Relaxed structures: Li2Ba2SbBi

In Li2Ba2SbBi, one Bi atom in 4 was replaced by As or Se. All runs used one cell of 24 atoms, in which the atoms and the lattice relaxed.

Li2Ba2SbBi (P-6m2), relaxed in r2SCAN (our DFT code):
{"group": "P-6m2", "cell": {"a": 4.966, "c": 9.233}, "sites": [["Ba", "2g", 0, 0, 0.2472], ["Bi", "1f", "2/3", "1/3", 0.5], ["Li", "1d", "1/3", "2/3", 0.5], ["Li", "1e", "2/3", "1/3", 0], ["Sb", "1c", "1/3", "2/3", 0]]}

Li2Ba2SbBi (P-6m2), relaxed in r2SCAN+D3(BJ)+SOC (our DFT code):
{"group": "P-6m2", "cell": {"a": 4.931, "c": 9.136}, "sites": [["Ba", "2g", 0, 0, 0.2473], ["Bi", "1f", "2/3", "1/3", 0.5], ["Li", "1d", "1/3", "2/3", 0.5], ["Li", "1e", "2/3", "1/3", 0], ["Sb", "1c", "1/3", "2/3", 0]]}

Li2Ba2SbBi (P-6m2), relaxed in rev-vdW-DF2 (CP2K):
{"group": "P-6m2", "cell": {"a": 4.995, "c": 9.253}, "sites": [["Ba", "2g", 0, 0, 0.2466], ["Bi", "1f", "2/3", "1/3", 0.5], ["Li", "1d", "1/3", "2/3", 0.5], ["Li", "1e", "2/3", "1/3", 0], ["Sb", "1c", "1/3", "2/3", 0]]}

As substituting for Bi in Li2Ba2SbBi (P-6m2), 1 in 4, relaxed in r2SCAN (our DFT code):
{"group": "P-6m2", "cell": {"a": 9.836, "c": 9.195}, "sites": [["As", "1b", 0, 0, 0.5], ["Ba", "2i", "2/3", "1/3", 0.2492], ["Ba", "6n", 0.1642, 0.3285, 0.2503], ["Bi", "3k", 0.5005, 0.001, 0.5], ["Li", "1a", 0, 0, 0], ["Li", "1d", "1/3", "2/3", 0.5], ["Li", "3j", 0.002, 0.501, 0], ["Li", "3k", 0.3147, 0.1574, 0.5], ["Sb", "1c", "1/3", "2/3", 0], ["Sb", "3j", 0.3326, 0.1663, 0]]}

As substituting for Bi in Li2Ba2SbBi (P-6m2), 1 in 4, relaxed in PBEsol (our DFT code):
{"group": "P-6m2", "cell": {"a": 9.752, "c": 8.952}, "sites": [["As", "1b", 0, 0, 0.5], ["Ba", "2i", "2/3", "1/3", 0.2486], ["Ba", "6n", 0.164, 0.328, 0.2502], ["Bi", "3k", 0.5006, 0.0012, 0.5], ["Li", "1a", 0, 0, 0], ["Li", "1d", "1/3", "2/3", 0.5], ["Li", "3j", 0.0021, 0.5011, 0], ["Li", "3k", 0.3157, 0.1578, 0.5], ["Sb", "1c", "1/3", "2/3", 0], ["Sb", "3j", 0.3327, 0.1664, 0]]}

As substituting for Bi in Li2Ba2SbBi (P-6m2), 1 in 4, relaxed in r2SCAN+D3(BJ)+SOC (our DFT code):
{"group": "P-6m2", "cell": {"a": 9.768, "c": 9.098}, "sites": [["As", "1b", 0, 0, 0.5], ["Ba", "2i", "2/3", "1/3", 0.2493], ["Ba", "6n", 0.1641, 0.3283, 0.2504], ["Bi", "3k", 0.5005, 0.0009, 0.5], ["Li", "1a", 0, 0, 0], ["Li", "1d", "1/3", "2/3", 0.5], ["Li", "3j", 0.002, 0.501, 0], ["Li", "3k", 0.3151, 0.1576, 0.5], ["Sb", "1c", "1/3", "2/3", 0], ["Sb", "3j", 0.3327, 0.1663, 0]]}

As substituting for Bi in Li2Ba2SbBi (P-6m2), 1 in 4, relaxed in HSE06 (our DFT code):
{"group": "P-6m2", "cell": {"a": 9.805, "c": 9.164}, "sites": [["As", "1b", 0, 0, 0.5], ["Ba", "2i", "2/3", "1/3", 0.249], ["Ba", "6n", 0.1642, 0.3284, 0.2502], ["Bi", "3k", 0.5005, 0.001, 0.5], ["Li", "1a", 0, 0, 0], ["Li", "1d", "1/3", "2/3", 0.5], ["Li", "3j", 0.002, 0.501, 0], ["Li", "3k", 0.3151, 0.1575, 0.5], ["Sb", "1c", "1/3", "2/3", 0], ["Sb", "3j", 0.3326, 0.1663, 0]]}

As substituting for Bi in Li2Ba2SbBi (P-6m2), 1 in 4, relaxed in rev-vdW-DF2 (CP2K):
{"group": "P-6m2", "cell": {"a": 9.887, "c": 9.215}, "sites": [["As", "1b", 0, 0, 0.5], ["Ba", "2i", "2/3", "1/3", 0.2486], ["Ba", "6n", 0.164, 0.3281, 0.2498], ["Bi", "3k", 0.5006, 0.0013, 0.5], ["Li", "1a", 0, 0, 0], ["Li", "1d", "1/3", "2/3", 0.5], ["Li", "3j", 0.0021, 0.501, 0], ["Li", "3k", 0.3139, 0.1569, 0.5], ["Sb", "1c", "1/3", "2/3", 0], ["Sb", "3j", 0.3327, 0.1663, 0]]}

Se substituting for Bi in Li2Ba2SbBi (P-6m2), 1 in 4, relaxed in r2SCAN (our DFT code):
{"group": "P-6m2", "cell": {"a": 9.824, "c": 9.194}, "sites": [["Ba", "2i", "2/3", "1/3", 0.2476], ["Ba", "6n", 0.1673, 0.3345, 0.2456], ["Bi", "3k", 0.0003, 0.5001, 0.5], ["Li", "1a", 0, 0, 0], ["Li", "1d", "1/3", "2/3", 0.5], ["Li", "3j", 0.0001, 0.5001, 0], ["Li", "3k", 0.3207, 0.1604, 0.5], ["Sb", "1c", "1/3", "2/3", 0], ["Sb", "3j", 0.3305, 0.1653, 0], ["Se", "1b", 0, 0, 0.5]]}

Se substituting for Bi in Li2Ba2SbBi (P-6m2), 1 in 4, relaxed in PBEsol (our DFT code):
{"group": "P-6m2", "cell": {"a": 9.744, "c": 8.928}, "sites": [["Ba", "2i", "2/3", "1/3", 0.2473], ["Ba", "6n", 0.1668, 0.3337, 0.2462], ["Bi", "3k", 0.5, 0, 0.5], ["Li", "1a", 0, 0, 0], ["Li", "1d", "1/3", "2/3", 0.5], ["Li", "3j", 0.0005, 0.5003, 0], ["Li", "3k", 0.32, 0.16, 0.5], ["Sb", "1c", "1/3", "2/3", 0], ["Sb", "3j", 0.3306, 0.1653, 0], ["Se", "1b", 0, 0, 0.5]]}

Se substituting for Bi in Li2Ba2SbBi (P-6m2), 1 in 4, relaxed in r2SCAN+D3(BJ)+SOC (our DFT code):
{"group": "P-6m2", "cell": {"a": 9.755, "c": 9.091}, "sites": [["Ba", "2i", "2/3", "1/3", 0.2476], ["Ba", "6n", 0.167, 0.334, 0.2462], ["Bi", "3k", 0.0002, 0.5001, 0.5], ["Li", "1a", 0, 0, 0], ["Li", "1d", "1/3", "2/3", 0.5], ["Li", "3j", 0.0004, 0.5002, 0], ["Li", "3k", 0.3208, 0.1604, 0.5], ["Sb", "1c", "1/3", "2/3", 0], ["Sb", "3j", 0.3306, 0.1653, 0], ["Se", "1b", 0, 0, 0.5]]}

Se substituting for Bi in Li2Ba2SbBi (P-6m2), 1 in 4, relaxed in HSE06 (our DFT code):
{"group": "P-6m2", "cell": {"a": 9.788, "c": 9.185}, "sites": [["Ba", "2i", "2/3", "1/3", 0.2477], ["Ba", "6n", 0.1673, 0.3347, 0.2455], ["Bi", "3k", 0.0002, 0.5001, 0.5], ["Li", "1a", 0, 0, 0], ["Li", "1d", "1/3", "2/3", 0.5], ["Li", "3j", 0.5002, 0.0003, 0], ["Li", "3k", 0.3208, 0.1604, 0.5], ["Sb", "1c", "1/3", "2/3", 0], ["Sb", "3j", 0.3307, 0.1654, 0], ["Se", "1b", 0, 0, 0.5]]}

Se substituting for Bi in Li2Ba2SbBi (P-6m2), 1 in 4, relaxed in rev-vdW-DF2 (CP2K):
{"group": "P-6m2", "cell": {"a": 9.886, "c": 9.191}, "sites": [["Ba", "2i", "2/3", "1/3", 0.2474], ["Ba", "6n", 0.167, 0.334, 0.2455], ["Bi", "3k", 0.0001, 0.5, 0.5], ["Li", "1a", 0, 0, 0], ["Li", "1d", "1/3", "2/3", 0.5], ["Li", "3j", 0.5, 0.0001, 0], ["Li", "3k", 0.3192, 0.1596, 0.5], ["Sb", "1c", "1/3", "2/3", 0], ["Sb", "3j", 0.3306, 0.1653, 0], ["Se", "1b", 0, 0, 0.5]]}
